Relaxed structures: CdSe

In CdSe, every Cd atom was replaced by Be, Mg or Zn. Each began in the structure of CdSe, and the atoms and the lattice relaxed within its symmetry.

CdSe (F-43m), relaxed in PBE+D3 (VASP):
{"group": "F-43m", "cell": {"a": 6.117}, "sites": [["Cd", "4a", 0, 0, 0], ["Se", "4d", 0.25, 0.25, 0.75]]}

BeSe (F-43m), relaxed in PBE+D3 (VASP):
{"group": "F-43m", "cell": {"a": 5.142}, "sites": [["Be", "4a", 0, 0, 0], ["Se", "4d", 0.25, 0.25, 0.75]]}

MgSe (F-43m), relaxed in PBEsol (Quantum ESPRESSO):
{"group": "F-43m", "cell": {"a": 5.935}, "sites": [["Mg", "4a", 0, 0, 0], ["Se", "4d", 0.25, 0.25, 0.75]]}

MgSe (F-43m), relaxed in PBE+D3 (VASP):
{"group": "F-43m", "cell": {"a": 5.917}, "sites": [["Mg", "4a", 0, 0, 0], ["Se", "4d", 0.25, 0.25, 0.75]]}

ZnSe (F-43m), relaxed in PBEsol (Quantum ESPRESSO):
{"group": "F-43m", "cell": {"a": 5.63}, "sites": [["Se", "4d", 0.25, 0.25, 0.75], ["Zn", "4a", 0, 0, 0]]}

ZnSe (F-43m), relaxed in PBE+D3 (VASP):
{"group": "F-43m", "cell": {"a": 5.662}, "sites": [["Se", "4d", 0.25, 0.25, 0.75], ["Zn", "4a", 0, 0, 0]]}
